Trigonal RbKO from first principles

The starting structure is a calculated one from the Alexandria database (agm002176618).

Method
We optimised the atoms and lattice with plane-wave r2SCAN in VASP, keeping the symmetry. For comparison we relaxed it with the hybrid HSE06 (VASP).

Computing times, on virtual CPUs of a shared Intel Xeon server
Method | k-points | One run
r2SCAN (VASP) | 6×6×6 | 2.2 min on 1 CPU
TPSS (VASP) | 6×6×6 | 2 min on 2 CPUs
DD-r2SCANH (VASP) | 4×4×4 | 5.1 min on 6 CPUs
HSE06 (VASP) | 4×4×4 | 5.4 min on 16 CPUs
One run is the wall time to compute the 6-atom cell from scratch, at fixed geometry with those k-points, plus any analysis of its bands, orbitals and charges, which differs between methods. One run of DD-r2SCANH (VASP) leaves out the run for its permittivity. Semilocal runs correct the energies, forces and stresses of HSE06 (VASP) for a coarse k-mesh, and a single run's time leaves them out.

For the thermal conductivity, force constants were fitted to randomly displaced supercells, with k-meshes of their own, for the phonons' Boltzmann equation with three-phonon, four-phonon and isotope scattering. The crystal is perfect, ordered and at its 0 K volume, and conduction and scattering by electrons are left out. With r2SCAN or PBEsol, half of about 90 measured crystals came within a fifth and nine in ten within a factor of 2, not counting the softest and most anharmonic, for which no value is given. Heat that tunnels between modes is added, by Wigner's formula. Where no program gave Born charges under r2SCAN, PBEsol's were used, which in eleven tests changed a value by up to 4%. Where vibrations are sensitive to thermal motion, as here, PBEsol has typically come out a sixth too low. A random alloy can conduct several times less than an ordered one, and tens of times less if its masses differ widely. The HSE06 k-mesh is coarse, which can put its gap about 0.05 eV off.

Structure
{"space_group": "R-3m (No. 166, hexagonal axes)", "abc_angstrom": [4.61, 4.61, 23.184], "angles": [90, 90, 120], "sites": [["O", "6c", 0, 0, 0.2554], ["K", "6c", 0, 0, 0.372], ["Rb", "6c", 0, 0, 0.1219]]}

Properties
Property | Method and value
Band gap (eV) | r2SCAN gives 1.99, HSE06 gives 2.81
Formation energy (eV/atom) | r2SCAN gives −1.139, HSE06 gives −0.939
Volume per atom (Å³) | r2SCAN gives 23.70, HSE06 gives 24.11
Mean lattice thermal conductivity at 300 K (W/(m K)) | r2SCAN gives 1.88

In r2SCAN the gap is indirect; the valence edge is mainly O p; the conduction edge is mainly Rb s, K s and O s. The hybrid DD-r2SCANH in the program VASP disagrees on the band gap, giving 4.08 eV. rMS-RPBEl in the program VASP has no result, as its relaxation didn't settle in 14 steps.

Stability
At 0 K, r2SCAN finds no imaginary vibration at the zone centre.